Relaxed structures: InGaSb2

In InGaSb2, every Ga atom was replaced by B, Al or Au. Each began in the structure of InGaSb2, and the atoms and the lattice relaxed within its symmetry.

InAuSb2 (R3m), held on the lattice of InGaSb2, relaxed in PBE (Quantum ESPRESSO):
{"group": "R3m", "cell": {"a": 4.542, "c": 22.278}, "sites": [["Au", "3a", 0, 0, 0.4974], ["In", "3a", 0, 0, 0.0018], ["Sb", "3a", 0, 0, 0.1312], ["Sb", "3a", 0, 0, 0.6195]]}
